Relaxed structures: Pd

One point defect at a time was put into pure Pd: Pd vacancy; C interstitial. The perfect cell has 27 atoms. Its lattice was held, and the atoms relaxed.

A neutral C interstitial in Pd (Fm-3m), 27-atom cell, relaxed in PBE (GPAW):
{"group": "Fm-3m", "cell": {"a": 11.823}, "sites": [["C", "4b", 0, 0, 0.5], ["Pd", "4a", 0, 0, 0], ["Pd", "24e", 0, 0, 0.3294], ["Pd", "32f", 0.1677, 0.1677, 0.3323], ["Pd", "48h", 0, 0.1667, 0.1667]]}
